Relaxed structures: In2GaN3

One point defect at a time was put into In2GaN3: N vacancy (next to 2 Ga and 2 In); Ga vacancy; Ga interstitial. The perfect cell has 24 atoms. Its lattice was held, and the atoms relaxed.

In2GaN3 (C2221), relaxed in r2SCAN:
{"group": "C222_1", "cell": {"a": 4.855, "b": 14.403, "c": 4.824}, "sites": [["Ga", "4b", 0, 0.4206, 0.25], ["In", "4b", 0, 0.0807, 0.25], ["In", "4b", 0, 0.252, 0.75], ["N", "4a", 0.2182, 0.5, 0], ["N", "8c", 0.2349, 0.3402, 0.4772]]}

In2GaN3 (C2221), relaxed in PBEsol:
{"group": "C222_1", "cell": {"a": 4.845, "b": 14.385, "c": 4.816}, "sites": [["Ga", "4b", 0, 0.4206, 0.25], ["In", "4b", 0, 0.0808, 0.25], ["In", "4b", 0, 0.252, 0.75], ["N", "4a", 0.2187, 0.5, 0], ["N", "8c", 0.2351, 0.3401, 0.4775]]}

A neutral N vacancy (next to 2 Ga and 2 In) in In2GaN3 (C2221), 24-atom cell, relaxed in r2SCAN:
23
Lattice="4.8554 0 4.8238 -4.8554 0 4.8238 2.4277 -7.2014 0" pbc="T T T"
In 0.001 -3.616 1.251
In 2.514 -6.155 1.364
N -1.308 -2.295 2.312
N 1.131 -4.913 2.534
In 0.083 -1.04 3.465
Ga -0.026 -6.058 3.62
In -2.405 -3.616 3.608
In 2.398 -3.558 3.616
Ga 4.96 -5.907 3.81
N -1.174 -4.959 4.77
N 3.679 -4.863 4.756
N -1.369 -0.008 4.795
N 5.914 -7.194 4.852
N -3.599 -2.338 4.884
N 1.248 -2.243 4.883
Ga -2.325 -1.287 5.834
In 2.403 -6.061 6.037
In -0.006 -3.614 5.995
Ga 2.399 -1.149 6.034
N -1.318 -2.286 7.113
N 3.779 -7.2 7.236
N 1.1 -4.911 7.337
In -0.024 -1.147 8.429

A neutral N vacancy (next to 2 Ga and 2 In) in In2GaN3 (C2221), 24-atom cell, relaxed in PBEsol:
23
Lattice="4.8449 0 4.8156 -4.8449 0 4.8156 2.4225 -7.1927 0" pbc="T T T"
In 0.001 -3.614 1.248
In 2.51 -6.148 1.359
N -1.302 -2.295 2.311
N 1.133 -4.908 2.526
In 0.083 -1.041 3.462
Ga -0.024 -6.05 3.614
In -2.401 -3.612 3.605
In 2.393 -3.555 3.609
Ga 4.943 -5.907 3.794
N 3.668 -4.857 4.748
N 5.905 -7.187 4.843
N -1.172 -4.951 4.764
N -1.362 -0.006 4.787
N -3.595 -2.335 4.876
N 1.246 -2.241 4.873
Ga -2.327 -1.277 5.832
In 2.398 -6.05 6.027
In -0.007 -3.606 5.984
Ga 2.397 -1.149 6.024
N -1.314 -2.284 7.104
N 3.77 -7.191 7.224
N 1.098 -4.901 7.321
In -0.023 -1.147 8.414

A neutral Ga vacancy in In2GaN3 (C2221), 24-atom cell, spin-polarized, relaxed in r2SCAN:
23
Lattice="4.8554 0 4.8238 -4.8554 0 4.8238 2.4277 -7.2014 0" pbc="T T T"
In 2.442 -5.944 1.194
In 0.024 -3.592 1.221
N 1.222 -0.176 2.195
N -1.255 -2.282 2.336
N 1.147 -4.878 2.527
Ga 0.006 -6.05 3.61
In 2.403 -3.513 3.61
In 0.011 -1.124 3.644
N -1.116 -4.882 4.696
N 1.053 -7.197 4.806
N 3.535 -4.734 4.899
N -3.549 -2.344 4.887
N 1.272 -2.252 4.938
N 3.663 -0.188 5.025
In 0.017 -3.629 6.024
Ga -2.4 -1.191 5.95
In 2.385 -6.083 6.072
Ga 2.403 -1.177 6.089
N -1.289 -2.298 7.1
N 1.202 -4.826 7.259
N 1.369 -0.004 7.252
In 2.439 -3.605 8.407
In 0.01 -1.189 8.415

A neutral Ga vacancy in In2GaN3 (C2221), 24-atom cell, spin-polarized, relaxed in PBEsol:
23
Lattice="4.8449 0 4.8156 -4.8449 0 4.8156 2.4225 -7.1927 0" pbc="T T T"
In 2.427 -5.962 1.206
In 0.018 -3.597 1.218
N 1.234 -0.15 2.216
N -1.263 -2.297 2.341
N 1.139 -4.871 2.529
Ga 0.002 -6.046 3.608
In 2.403 -3.525 3.613
In 0.021 -1.122 3.618
N -1.122 -4.885 4.7
N -1.368 -0.007 4.797
N 3.554 -4.74 4.87
N -3.548 -2.345 4.882
N 1.267 -2.252 4.926
N 3.637 -0.168 5.007
In 2.413 -6.081 6.027
In -0.004 -3.608 6.004
Ga -2.413 -1.178 5.959
Ga 2.408 -1.172 6.072
N -1.293 -2.297 7.098
N 1.241 -4.787 7.193
N 1.359 -0.012 7.245
In 2.433 -3.598 8.416
In -0.009 -1.177 8.419

A neutral Ga interstitial in In2GaN3 (C2221), 24-atom cell, relaxed in r2SCAN:
25
Lattice="4.8554 0 4.8238 -4.8554 0 4.8238 2.4277 -7.2014 0" pbc="T T T"
In 2.404 -6.016 1.252
N -1.171 -2.308 2.162
N 3.785 -7.11 2.403
N 1.092 -4.902 2.472
Ga 0.036 -6.15 3.502
In 2.376 -3.573 3.547
In 0.056 -1.208 3.518
Ga 4.554 -5.936 3.675
In -2.398 -3.058 3.681
N -1.281 -4.952 4.52
N 5.928 -7.059 4.681
N -1.4 -0.101 4.699
N 3.47 -4.902 4.793
N 1.296 -2.306 4.872
N -3.682 -2.131 5.043
In 2.479 -6.355 5.903
In 4.841 -3.704 5.905
Ga 2.546 -1.203 5.881
In -0.026 -3.609 5.987
Ga -2.459 -1.053 6.044
N -1.371 -2.279 7.05
N 1.563 -0.241 7.16
N 0.711 -4.305 7.886
Ga 2.1 -5.623 8.146
In -0.031 -1.23 8.335

A neutral Ga interstitial in In2GaN3 (C2221), 24-atom cell, relaxed in PBEsol:
25
Lattice="4.8449 0 4.8156 -4.8449 0 4.8156 2.4225 -7.1927 0" pbc="T T T"
In 2.4 -6.008 1.244
N -1.167 -2.308 2.16
N 3.774 -7.101 2.397
N 1.093 -4.896 2.465
Ga 0.034 -6.138 3.494
In 2.375 -3.57 3.539
In 0.059 -1.208 3.511
Ga 4.548 -5.933 3.67
In -2.391 -3.047 3.68
N -1.263 -4.933 4.521
N 5.912 -7.059 4.675
N -1.401 -0.106 4.685
N 3.463 -4.895 4.786
N 1.293 -2.308 4.861
N -3.681 -2.131 5.039
In 2.468 -6.35 5.883
In 4.831 -3.704 5.897
Ga 2.539 -1.204 5.87
In -0.022 -3.605 5.977
Ga -2.454 -1.053 6.037
N -1.367 -2.281 7.037
N 1.546 -0.238 7.147
N 0.704 -4.289 7.878
Ga 2.108 -5.607 8.127
In -0.036 -1.232 8.323
